Relaxed structures: CaIrGaSn

In CaIrGaSn, one Sn atom in 8 was replaced by Zn, As or Bi. All runs used one cell of 32 atoms, in which the atoms and the lattice relaxed.

Zn substituting for Sn in CaIrGaSn (Cmc21), 1 in 8, relaxed in r2SCAN:
32
Lattice="-4.2502 -0.0019 -7.2971 4.2502 -0.0019 -7.2971 -4.2502 -10.5873 -0.0027" pbc="T T T"
Ir -4.251 -8.349 -11.106
Ir -2.125 -3.021 -11.096
Ca 0.072 -0.742 -10.996
Ca -2.125 -6.005 -10.947
Sn -6.375 -9.151 -9.629
Sn -2.125 -9.127 -9.588
Sn -4.236 -3.812 -9.617
Sn -0.014 -3.812 -9.617
Ga -4.243 -7.027 -8.87
Ga -0.007 -7.027 -8.87
Ga 2.125 -1.69 -8.858
Ga -2.125 -1.698 -8.798
Ir -6.375 -7.534 -7.476
Ir -4.276 -2.24 -7.454
Ir 0.026 -2.24 -7.454
Ir -2.125 -7.538 -7.448
Ca -4.31 -9.89 -7.278
Ca 0.06 -9.89 -7.278
Ca -2.125 -4.56 -7.297
Ca 2.125 -4.539 -7.288
Sn -4.253 -6.751 -5.963
Sn 0.003 -6.751 -5.963
Zn -2.125 -1.746 -6.031
Sn 2.125 -1.412 -5.939
Ga -2.125 -8.878 -5.236
Ga -6.375 -8.839 -5.203
Ga -4.233 -3.511 -5.225
Ga -0.018 -3.511 -5.225
Ir -4.25 -8.347 -3.809
Ir -2.125 -3.055 -3.808
Ca -0.072 -0.74 -3.698
Ca -2.125 -6.025 -3.631

Zn substituting for Sn in CaIrGaSn (Cmc21), 1 in 8, relaxed in PBEsol:
32
Lattice="-4.233 -0.0015 -7.2493 4.233 -0.0015 -7.2493 -4.233 -10.4391 -0.0022" pbc="T T T"
Ir -4.233 -8.236 -11.032
Ir -2.117 -2.984 -11.02
Ca -2.117 -5.941 -10.877
Ca 0.075 -0.75 -10.93
Sn -6.35 -9.055 -9.561
Sn -2.117 -9.027 -9.518
Sn -4.221 -3.794 -9.547
Sn -0.012 -3.794 -9.547
Ga -4.226 -6.899 -8.815
Ga -0.007 -6.899 -8.815
Ga 2.117 -1.65 -8.807
Ga -2.116 -1.646 -8.749
Ir -6.35 -7.425 -7.423
Ir -2.117 -7.421 -7.398
Ir -4.257 -2.203 -7.404
Ir 0.024 -2.203 -7.404
Ca -4.29 -9.732 -7.231
Ca 0.057 -9.732 -7.231
Ca -2.117 -4.467 -7.244
Ca 2.117 -4.459 -7.242
Zn -2.117 -1.661 -5.984
Sn -4.237 -6.622 -5.917
Sn 0.004 -6.622 -5.917
Sn 2.117 -1.367 -5.897
Ga -6.35 -8.754 -5.175
Ga -2.117 -8.775 -5.205
Ga -4.219 -3.496 -5.193
Ga -0.014 -3.496 -5.193
Ir -4.233 -8.235 -3.782
Ir -2.117 -3.02 -3.789
Ca -0.075 -0.748 -3.681
Ca -2.117 -5.96 -3.609

Zn substituting for Sn in CaIrGaSn (Cmc21), 1 in 8, relaxed in HSE06:
32
Lattice="-4.248 -0.0013 -7.3472 4.248 -0.0013 -7.3472 -4.248 -10.5616 -0.0019" pbc="T T T"
Ir -4.248 -8.318 -11.176
Ir -2.124 -3.015 -11.172
Ca 0.059 -0.726 -11.072
Ca -2.124 -5.977 -11.03
Sn -6.372 -9.1 -9.694
Sn -2.124 -9.081 -9.655
Sn -4.234 -3.783 -9.684
Sn -0.014 -3.783 -9.684
Ga -4.242 -7.019 -8.925
Ga -0.006 -7.019 -8.925
Ga -2.124 -1.72 -8.861
Ga 2.124 -1.693 -8.916
Ir -6.372 -7.524 -7.519
Ir -2.124 -7.524 -7.495
Ir -4.281 -2.247 -7.507
Ir 0.033 -2.247 -7.507
Ca -2.124 -4.562 -7.356
Ca -4.299 -9.874 -7.342
Ca 0.051 -9.874 -7.342
Ca 2.124 -4.544 -7.35
Zn -2.124 -1.751 -6.063
Sn -4.25 -6.757 -6.002
Sn 0.002 -6.757 -6.002
Sn 2.124 -1.435 -5.98
Ga -2.124 -8.839 -5.265
Ga -4.23 -3.49 -5.257
Ga -0.018 -3.49 -5.257
Ga -6.372 -8.791 -5.231
Ir -4.248 -8.317 -3.829
Ir -2.124 -3.047 -3.82
Ca -2.124 -5.998 -3.666
Ca -0.059 -0.725 -3.724

As substituting for Sn in CaIrGaSn (Cmc21), 1 in 8, relaxed in r2SCAN:
32
Lattice="-4.2569 0.0183 -7.2275 4.2569 0.0183 -7.2275 -4.2569 -10.619 0.0263" pbc="T T T"
Ir -4.256 -8.346 -10.989
Ir -2.128 -3.018 -11.001
Ca 0.106 -0.721 -10.979
Ca -2.128 -6 -10.758
Sn -6.385 -9.191 -9.521
Sn -2.128 -9.172 -9.472
Sn -4.27 -3.75 -9.485
Sn 0.013 -3.75 -9.485
Ga -4.255 -7.029 -8.755
Ga -0.002 -7.029 -8.755
Ga 2.128 -1.698 -8.767
Ga -2.128 -1.599 -8.847
Ir -6.385 -7.531 -7.385
Ir -2.128 -7.539 -7.36
Ir -4.172 -2.201 -7.298
Ir -0.085 -2.201 -7.298
Ca -4.321 -9.875 -7.167
Ca 0.064 -9.875 -7.167
Ca -2.128 -4.528 -7.195
Ca 2.128 -4.54 -7.219
Sn -4.255 -6.714 -5.879
Sn -0.002 -6.714 -5.879
As -2.128 -1.634 -5.927
Sn 2.128 -1.437 -5.923
Ga -2.128 -8.895 -5.162
Ga -6.385 -8.764 -5.123
Ga -4.288 -3.678 -5.139
Ga 0.031 -3.678 -5.139
Ir -4.258 -8.364 -3.761
Ir -2.128 -3.059 -3.838
Ca -0.106 -0.74 -3.751
Ca -2.128 -6.043 -3.557

As substituting for Sn in CaIrGaSn (Cmc21), 1 in 8, relaxed in PBEsol:
32
Lattice="-4.2434 0.0139 -7.1761 4.2434 0.0139 -7.1761 -4.2434 -10.4773 0.02" pbc="T T T"
Ir -4.242 -8.248 -10.912
Ir -2.122 -2.993 -10.919
Ca 0.099 -0.735 -10.893
Ca -2.122 -5.948 -10.699
Sn -6.365 -9.091 -9.452
Sn -2.122 -9.078 -9.404
Sn -4.258 -3.747 -9.414
Sn 0.015 -3.747 -9.414
Ga -2.122 -1.572 -8.779
Ga -4.241 -6.903 -8.704
Ga -0.002 -6.903 -8.704
Ga 2.122 -1.662 -8.708
Ir -6.365 -7.429 -7.333
Ir -2.122 -7.434 -7.311
Ca -2.122 -4.458 -7.153
Ca 2.122 -4.463 -7.166
Ir -4.162 -2.168 -7.249
Ir -0.081 -2.168 -7.249
Ca -4.303 -9.726 -7.127
Ca 0.059 -9.726 -7.127
As -2.122 -1.584 -5.883
Sn 2.122 -1.388 -5.871
Sn -4.243 -6.607 -5.838
Sn -0.001 -6.607 -5.838
Ga -2.122 -8.805 -5.135
Ga -6.365 -8.703 -5.099
Ga -4.272 -3.642 -5.111
Ga 0.029 -3.642 -5.111
Ir -2.122 -3.017 -3.81
Ir -4.245 -8.262 -3.736
Ca -0.098 -0.749 -3.717
Ca -2.122 -5.981 -3.545

As substituting for Sn in CaIrGaSn (Cmc21), 1 in 8, relaxed in HSE06:
32
Lattice="-4.2508 0.0194 -7.2744 4.2508 0.0194 -7.2744 -4.2508 -10.58 0.0281" pbc="T T T"
Ir -4.248 -8.307 -11.053
Ir -2.125 -2.998 -11.069
Ca 0.105 -0.702 -11.067
Ca -2.125 -5.966 -10.835
Sn -6.376 -9.132 -9.58
Sn -2.125 -9.119 -9.53
Sn -4.265 -3.705 -9.545
Sn 0.014 -3.705 -9.545
Ga -2.125 -1.602 -8.897
Ga -4.251 -7.015 -8.806
Ga 0 -7.015 -8.806
Ga 2.125 -1.683 -8.818
Ir -6.376 -7.509 -7.422
Ir -2.125 -7.515 -7.401
Ca -2.125 -4.533 -7.262
Ca 2.125 -4.535 -7.276
Ir -4.162 -2.201 -7.335
Ir -0.089 -2.201 -7.335
Ca -4.312 -9.846 -7.222
Ca 0.061 -9.846 -7.222
As -2.125 -1.673 -5.964
Sn 2.125 -1.458 -5.962
Sn -4.248 -6.706 -5.913
Sn -0.003 -6.706 -5.913
Ga -2.125 -8.845 -5.188
Ga -6.376 -8.718 -5.152
Ga -4.277 -3.659 -5.167
Ga 0.026 -3.659 -5.167
Ir -2.125 -3.04 -3.855
Ir -4.254 -8.326 -3.779
Ca -0.105 -0.722 -3.793
Ca -2.125 -6.007 -3.589

Bi substituting for Sn in CaIrGaSn (Cmc21), 1 in 8, relaxed in r2SCAN:
32
Lattice="-4.2792 -0.0009 -7.2865 4.2792 -0.0009 -7.2865 -4.2792 -10.6506 -0.0013" pbc="T T T"
Ir -4.279 -8.402 -11.1
Ir -2.14 -3.092 -11.107
Ca -2.14 -6.069 -10.909
Ca -0.03 -0.757 -10.877
Sn -6.419 -9.177 -9.602
Sn -2.14 -9.182 -9.615
Sn -4.281 -3.888 -9.602
Sn 0.002 -3.888 -9.602
Ga -4.279 -7.043 -8.86
Ga 0 -7.043 -8.86
Ga -2.14 -1.772 -8.875
Ga 2.14 -1.773 -8.848
Ir -6.419 -7.565 -7.461
Ir -2.14 -7.573 -7.459
Ir -4.278 -2.271 -7.466
Ir -0.001 -2.271 -7.466
Ca -4.254 -9.887 -7.292
Ca -0.026 -9.887 -7.292
Ca -2.14 -4.571 -7.261
Ca 2.14 -4.584 -7.286
Sn -4.273 -6.785 -5.961
Sn -0.006 -6.785 -5.961
Sn 2.14 -1.473 -5.961
Bi -2.14 -1.343 -5.908
Ga -2.14 -8.919 -5.214
Ga -6.419 -8.82 -5.214
Ga -4.29 -3.636 -5.216
Ga 0.011 -3.636 -5.216
Ir -4.279 -8.402 -3.813
Ir -2.14 -3.108 -3.801
Ca -2.14 -6.081 -3.635
Ca 0.03 -0.756 -3.591

Bi substituting for Sn in CaIrGaSn (Cmc21), 1 in 8, relaxed in PBEsol:
32
Lattice="-4.2664 -0.0006 -7.2331 4.2664 -0.0006 -7.2331 -4.2664 -10.5044 -0.0009" pbc="T T T"
Ir -4.266 -8.295 -11.017
Ir -2.133 -3.055 -11.023
Ca -2.133 -6.005 -10.83
Ca -0.03 -0.767 -10.801
Sn -6.4 -9.087 -9.525
Sn -2.133 -9.094 -9.537
Sn -4.268 -3.863 -9.525
Sn 0.001 -3.863 -9.525
Ga -4.265 -6.926 -8.8
Ga -0.001 -6.926 -8.8
Ga -2.133 -1.716 -8.812
Ga 2.133 -1.713 -8.79
Ir -6.4 -7.455 -7.407
Ir -2.133 -7.465 -7.403
Ir -4.268 -2.23 -7.409
Ir 0.001 -2.23 -7.409
Ca -4.243 -9.731 -7.239
Ca -0.023 -9.731 -7.239
Ca -2.133 -4.491 -7.215
Ca 2.133 -4.498 -7.235
Sn -4.26 -6.659 -5.911
Sn -0.006 -6.659 -5.911
Sn 2.133 -1.42 -5.911
Bi -2.133 -1.306 -5.861
Ga -2.133 -8.822 -5.18
Ga -6.4 -8.721 -5.179
Ga -4.275 -3.605 -5.183
Ga 0.009 -3.605 -5.183
Ir -4.266 -8.295 -3.784
Ir -2.133 -3.071 -3.768
Ca -2.133 -6.02 -3.609
Ca 0.031 -0.767 -3.568

Bi substituting for Sn in CaIrGaSn (Cmc21), 1 in 8, relaxed in HSE06:
32
Lattice="-4.2728 -0.0018 -7.3344 4.2728 -0.0018 -7.3344 -4.2728 -10.606 -0.0027" pbc="T T T"
Ir -4.273 -8.361 -11.167
Ir -2.136 -3.069 -11.172
Ca -2.136 -6.03 -10.995
Ca -0.025 -0.741 -10.965
Sn -6.409 -9.114 -9.665
Sn -2.136 -9.116 -9.677
Sn -4.275 -3.851 -9.663
Sn 0.002 -3.851 -9.663
Ga -4.273 -7.02 -8.914
Ga 0 -7.02 -8.914
Ga -2.136 -1.769 -8.929
Ga 2.136 -1.779 -8.9
Ir -6.409 -7.544 -7.501
Ir -2.136 -7.548 -7.503
Ir -4.271 -2.27 -7.509
Ir -0.002 -2.27 -7.509
Ca -4.247 -9.862 -7.356
Ca -0.025 -9.862 -7.356
Ca -2.136 -4.566 -7.322
Ca 2.136 -4.58 -7.345
Sn -4.265 -6.783 -5.998
Sn -0.007 -6.783 -5.998
Sn 2.136 -1.49 -5.997
Bi -2.136 -1.367 -5.951
Ga -2.136 -8.874 -5.246
Ga -6.409 -8.783 -5.244
Ga -4.284 -3.612 -5.247
Ga 0.011 -3.612 -5.247
Ir -4.273 -8.359 -3.832
Ir -2.136 -3.088 -3.821
Ca -2.136 -6.042 -3.673
Ca 0.025 -0.739 -3.63
